Trigonal CaMgRu2O6 from first principles

This crystal was modelled from CaRuO3 (P6322) by replacing 50% of the Ca by Mg in an ordered pattern.

How was it computed?
Our DFT code relaxed the cell in PBEsol, with our DFT code's soft PAW datasets, plane waves to 420 eV, Gaussian smearing of 0.1 eV. That geometry also served for LDA+SOC (VASP).

Computing times, on virtual CPUs of a shared AMD EPYC server
Method | k-points | One run
PBEsol (our DFT code) | 6×6×6 | 51 s on 1 CPU
LDA+SOC (VASP) | 6×6×6 | not given
r2SCAN (our DFT code) | 6×6×6 | 58 s on 1 CPU
HSE06 (our DFT code) | 6×6×6 | 1.7 min on 6 CPUs
HSEsol (our DFT code) | 6×6×6 | 86 s on 6 CPUs
One run is the wall time to compute the 10-atom cell from scratch, at fixed geometry with those k-points, plus any analysis of its bands, orbitals and charges, which differs between methods.

PBEsol often misses the gap of magnetic compounds like this one. Bulk CaMgRu2O6 was computed with parallel spins. At its relaxed geometry under PBEsol, the lower of two antiparallel starts ends about 20 meV per magnetic atom lower, so the moment, gap and stability given are not the ground state's.

Where are the atoms?
data_CaMgRu2O6
_symmetry_space_group_name_H-M 'P312'
_symmetry_Int_Tables_number 149
_cell_length_a 5.235
_cell_length_b 5.235
_cell_length_c 5.05
_cell_angle_alpha 90
_cell_angle_beta 90
_cell_angle_gamma 120
loop_
_atom_site_label
_atom_site_fract_x
_atom_site_fract_y
_atom_site_fract_z
O1 0.0181 0.3026 0.2421
Mg1 0.3333 0.6667 0
Ca1 0.6667 0.3333 0.5
Ru1 0 0 0
Ru2 0 0 0.5

What does the calculation predict?
Formation energy (eV/atom): PBEsol gives −1.736
Spin moment per atom (μB): PBEsol gives 0.11, LDA+SOC gives 0.00
Volume per atom (Å³): PBEsol gives 11.98
Bulk modulus (GPa): PBEsol gives 124

It has no band gap in PBEsol, and the states at the Fermi level are mainly Ru d and O p. Local-orbital PBEsol in the program CP2K has no result, as it failed a test of convergence. PBEsol+DMFT in the program w2dynamics has no result, as it moved more charge than its fixed density allows.

What is known of its stability?
At 0 K, PBEsol finds no imaginary vibration at the zone centre, though r2SCAN in our DFT code finds it unstable in this magnetic order. Its PBEsol energy of mixing from CaRuO3 and MgRuO3 in the P6322 structure is +15 meV/atom.